Relaxed structures: LiSc

Films of LiSc were cut with (110) or (101) faces. Each has the bulk's composition, and bare surfaces. The in-plane lattice was held at the bulk's, and all atoms relaxed.

LiSc (P4/mmm), relaxed in PBEsol (GPAW):
{"group": "P4/mmm", "cell": {"a": 2.955, "c": 4.904}, "sites": [["Li", "1a", 0, 0, 0], ["Sc", "1d", 0.5, 0.5, 0.5]]}

LiSc (P4/mmm), relaxed in WC (Quantum ESPRESSO):
{"group": "P4/mmm", "cell": {"a": 2.961, "c": 4.905}, "sites": [["Li", "1a", 0, 0, 0], ["Sc", "1d", 0.5, 0.5, 0.5]]}

LiSc (P4/mmm), relaxed in AM05 (SIESTA):
{"group": "P4/mmm", "cell": {"a": 2.975, "c": 4.855}, "sites": [["Li", "1a", 0, 0, 0], ["Sc", "1d", 0.5, 0.5, 0.5]]}

The (110) surface of LiSc (P4/mmm), 12.5 Å film, relaxed in PBEsol (GPAW):
12
Lattice="4.9029 0 0 0 4.1804 0 0 0 23.4543" pbc="T T F"
Sc 2.451 0 6.502
Li 0 2.09 6.501
Li 0 0 8.501
Sc 2.451 2.09 8.601
Sc 2.451 0 10.675
Li 0 2.09 10.659
Li 0 0 12.795
Sc 2.451 2.09 12.779
Sc 2.451 0 14.853
Li 0 2.09 14.953
Li 0 0 16.953
Sc 2.451 2.09 16.952

The (110) surface of LiSc (P4/mmm), 12.5 Å film, relaxed in WC (Quantum ESPRESSO):
12
Lattice="4.9052 0 0 0 4.1879 0 0 0 23.4543" pbc="T T F"
Sc 2.453 0 6.496
Li 0 2.094 6.486
Li 0 0 8.497
Sc 2.453 2.094 8.599
Sc 2.453 0 10.674
Li 0 2.094 10.663
Li 0 0 12.792
Sc 2.453 2.094 12.781
Sc 2.453 0 14.855
Li 0 2.094 14.957
Li 0 0 16.969
Sc 2.453 2.094 16.958

The (110) surface of LiSc (P4/mmm), 12.5 Å film, relaxed in AM05 (SIESTA):
12
Lattice="4.8584 0 0 0 4.2064 0 0 0 23.4543" pbc="T T F"
Sc 2.429 0 6.48
Li 0 2.103 6.489
Li 0 0 8.503
Sc 2.429 2.103 8.589
Sc 2.429 0 10.671
Li 0 2.103 10.662
Li 0 0 12.792
Sc 2.429 2.103 12.783
Sc 2.429 0 14.865
Li 0 2.103 14.951
Li 0 0 16.966
Sc 2.429 2.103 16.974
